Relaxed structures: Pd2SnTe3Se3

One point defect at a time was put into Pd2SnTe3Se3: Pd-on-Se antisite (next to 3 Pd); Se vacancy (next to 2 Pd and 1 Sn). The perfect cell has 27 atoms. Its lattice was held, and the atoms relaxed.

A neutral Pd-on-Se antisite (next to 3 Pd) in Pd2SnTe3Se3 (Cm), 27-atom cell, relaxed in PBEsol:
27
Lattice="-6.1435 -5.973 0.0466 6.1435 -5.973 -0.0466 -0.4221 0 8.5761" pbc="T T T"
Se -0.621 -9.895 1.615
Se -0.654 -5.973 1.621
Se -0.621 -2.051 1.615
Te 3.361 -5.973 1.73
Sn 1.239 -7.939 1.934
Sn 1.239 -4.007 1.934
Sn -4.949 -5.973 2.02
Te -2.846 -7.954 2.159
Te -2.846 -3.992 2.159
Se 1.461 -7.916 4.635
Se 1.461 -4.03 4.635
Se -4.764 -5.973 4.748
Pd -3.017 -7.969 4.836
Pd 3.066 -5.973 4.8
Pd -3.017 -3.977 4.836
Te -1.238 -5.973 5.009
Te -1.327 -10.039 5.108
Te -1.327 -1.907 5.108
Se -2.711 -7.973 7.388
Se -2.711 -3.973 7.388
Te 0.978 -7.779 7.599
Pd -1.031 -5.973 7.626
Pd 3.001 -5.973 7.623
Te 0.978 -4.167 7.599
Pd -1.131 -9.929 7.68
Te -5.605 -5.973 7.692
Pd -1.131 -2.017 7.68

A neutral Se vacancy (next to 2 Pd and 1 Sn) in Pd2SnTe3Se3 (Cm), 27-atom cell, relaxed in PBEsol:
26
Lattice="-6.1435 -5.973 0.0466 6.1435 -5.973 -0.0466 -0.4221 0 8.5761" pbc="T T T"
Se -0.794 -9.886 1.565
Se -0.718 -5.973 1.637
Se -0.794 -2.06 1.565
Sn 1.135 -7.976 1.949
Sn 1.135 -3.97 1.949
Te 3.211 -5.973 2.039
Te -2.932 -7.929 2.236
Te -2.932 -4.017 2.236
Sn -5.124 -5.973 2.291
Se 1.496 -8.006 4.67
Pd 3.083 -5.973 4.733
Se 1.496 -3.94 4.67
Pd -2.833 -8.124 4.821
Pd -2.833 -3.822 4.821
Te -0.991 -10.317 5.004
Te -1.315 -5.973 4.985
Te -0.991 -1.629 5.004
Se -2.722 -7.994 7.296
Se 3.288 -5.973 7.326
Se -2.722 -3.952 7.296
Pd -1.091 -9.995 7.614
Te 0.731 -7.975 7.601
Pd -1.092 -5.973 7.61
Te 0.731 -3.971 7.601
Pd -1.091 -1.951 7.614
Te -5.389 -5.973 7.919
